Computed properties of RuCo2AgCu4 (R-3m)

RuCo2AgCu4 was modelled from RuNi2AgCu4 (R-3m; itself made from RuNiAl2 by substitution) by replacing Ni by Co.

The geometry is from r2SCAN (VASP, 500 eV cutoff) under symmetry constraints. Values from PBEsol (VASP) and the machine-learned potential SevenNet-0 follow a separate relaxation.

Computing times, on virtual CPUs of a shared Intel Xeon server
Method | k-points | One run
r2SCAN (VASP) | 10×10×10 | not given
PBEsol (VASP) | 10×10×10 | not given
SevenNet-0 | n/a | under 1 s on 1 CPU
PBEsol+DMFT (w2dynamics) | 10×10×10 | 14 min on 16 CPUs
One run is the wall time to compute the 8-atom cell from scratch, at fixed geometry with those k-points, plus any analysis of its bands, orbitals and charges, which differs between methods. DMFT's k-points and times are for primitive cells, which can have fewer atoms, and one run covers its bands and all the iterations of its loop.

A machine-learned potential finds that this structure, once disturbed, distorts and gains at least 77 meV per atom. r2SCAN tends to overstate a metal's moments. The density of states is a broadened average over interpolated bands, and can be 20% or more from the value at the Fermi level itself. The spins were started parallel, and another order may lie lower.

The crystal is trigonal (R-3m). Its primitive cell in fractional coordinates:
a, b, c = 4.127, 4.127, 7.199 Å; α, β, γ = 90°, 106.66°, 120°
Co 0.4875 0.2438 0.7313
Co 0.5125 0.7562 0.2687
Cu 0.2481 0.624 0.8721
Cu 0.7519 0.376 0.1279
Cu 0.2474 0.1237 0.3711
Cu 0.7526 0.8763 0.6289
Ru 0 0.5 0.5
Ag 0 0 0

Property | Method and value
Formation energy (eV/atom) | r2SCAN gives 0.348, PBEsol gives 0.352, SevenNet-0 gives 0.313
Spin moment per atom (μB) | r2SCAN gives 0.62, PBEsol gives 0.53
Volume per atom (Å³) | r2SCAN gives 12.52, PBEsol gives 12.17, SevenNet-0 gives 12.83
Density of states at E_F (states/eV per atom) | r2SCAN gives 0.79, PBEsol gives 1.01

It has no band gap in r2SCAN, and the states at the Fermi level are mainly Co d. Dynamical mean-field theory (PBEsol+DMFT in w2dynamics; U = 7.3 eV and J = 0.88 eV on Co d; U = 9.4 eV and J = 0.98 eV on Cu d; U = 4.7 eV and J = 0.62 eV on Ru d) describes the paramagnet at 600 K. Such results depend on U and J. The paramagnet is a metal whose quasiparticles are damped, so its mass enhancement is rough. It has a mass enhancement of 3.7 and unscreened d moments of up to 1.4 μB.

At 0 K, SevenNet-0 finds almost no stiffness against one strain. In r2SCAN it is unstable against its elements.